Trigonal ZrSi3C4 from first principles

This crystal was modelled from GeSi3C4 (R3m; itself made from C by substitution) by replacing Ge by Zr.

We optimised the atoms and lattice with plane-wave PBEsol in VASP, keeping the symmetry.

Computing times, on virtual CPUs of a shared server
Method | k-points | One run
PBEsol (VASP) | 15×15×15 | 4.6 min on 2 CPUs
One run is the wall time to compute the 8-atom cell from scratch, at fixed geometry with those k-points, plus any analysis of its bands, orbitals and charges, which differs between methods.

A machine-learned potential finds that this structure, once disturbed, distorts and gains at least 413 meV per atom. The density of states is a broadened average over interpolated bands, and can be 20% or more from the value at the Fermi level itself. The formation energy's elemental references include diamond-cubic C.

The crystal is trigonal (R3m). Its primitive cell in fractional coordinates:
a, b, c = 2.974, 2.974, 12.471 Å; α, β, γ = 96.85°, 96.85°, 60°
C 0.315 0.315 0.945
C 0.4867 0.4867 0.4602
C 0.7515 0.7515 0.2546
C 0.0751 0.0751 0.2253
Si 0.266 0.266 0.7981
Si 0.5386 0.5386 0.6158
Si 0.8036 0.8036 0.4108
Zr 0.0134 0.0134 0.0403

In PBEsol it is unstable against its elements.

Property | PBEsol
Formation energy (eV/atom) | 0.643
Volume per atom (Å³) | 11.83
Density of states at E_F (states/eV per atom) | 0.24

It has no band gap in PBEsol, and the states at the Fermi level are mainly Zr d, C p and Si p. The tight-binding model GFN1-xTB disagrees on the volume per atom, giving 13.33 Å³. The machine-learned potential SevenNet-0 has no result, as it relaxes the crystal to another structure.